CoIrPdNi5Si8 (Pm)

This crystal was modelled from CoPd2Ni5Si8 (Pm; itself made from NiSi by substitution) by replacing 50% of the Pd by Ir in an ordered pattern.

Method
Structure relaxed by r2SCAN in the program VASP. Relaxed separately: PBEsol (VASP) and the machine-learned potential MACE-MPA-0.

Computing times, on virtual CPUs of a shared AMD EPYC server
Method | k-points | One run
r2SCAN (VASP) | 4×9×4 | 3.7 min on 12 CPUs
PBEsol (VASP) | 4×9×4 | 1.9 min on 6 CPUs
LAK (VASP) | 4×9×4 | 10 min on 4 CPUs
MACE-MPA-0 | n/a | under 1 s on 1 CPU
One run is the wall time to compute the 16-atom cell from scratch, at fixed geometry with those k-points, plus any analysis of its bands, orbitals and charges, which differs between methods.

The properties listed below are for a state with no moment on Co or Ni. The density of states is a broadened average over interpolated bands, and can be 20% or more from the value at the Fermi level itself. The k-mesh alone can make changes of about 3% in the density of states, so its trend here is hardly resolved.

Structure
The crystal is monoclinic (Pm). Its primitive cell in extended XYZ format, in Å:
16
Lattice="7.848 0 -0.0621 0 3.2882 0 -0.6884 0 7.7864" pbc="T T T"
Si 0.407 1.644 5.425
Si 6.703 0 2.26
Si 5.113 1.644 4.722
Si 2.102 0 2.872
Si 4.81 1.644 1.579
Si 2.288 0 6.256
Si 1.431 1.644 0.919
Si 5.807 0 6.839
Co 7.045 1.644 0.691
Ni 6.707 0 4.595
Ni 0.413 1.644 3.104
Ni 4.451 0 3.096
Ni 3.069 0 0.78
Ni 0.157 0 7.067
Ir 2.734 1.644 4.556
Pd 4.041 1.644 7.033

Properties
Method | Formation energy (eV/atom) | Volume per atom (Å³) | Bulk modulus (GPa) | Density of states within 0.4 eV of E_F (states/eV per atom)
r2SCAN | −0.504 | 12.55 | n/a | 0.27
PBEsol | −0.616 | 12.44 | n/a | 0.28
MACE-MPA-0 | −0.534 | 12.68 | 164 | n/a

It has no band gap in r2SCAN. The tight-binding model GFN1-xTB disagrees on the volume per atom, giving 13.99 Å³. r2SCAN in the program GPAW has no result, as it didn't converge within the allowed steps.

Stability
At 0 K, MACE-MPA-0 finds no imaginary vibration in a supercell of 64 atoms. Its r2SCAN energy of mixing from CoPd2Ni5Si8 and CoIr2Ni5Si8 in the Pm structure is −3 meV/atom.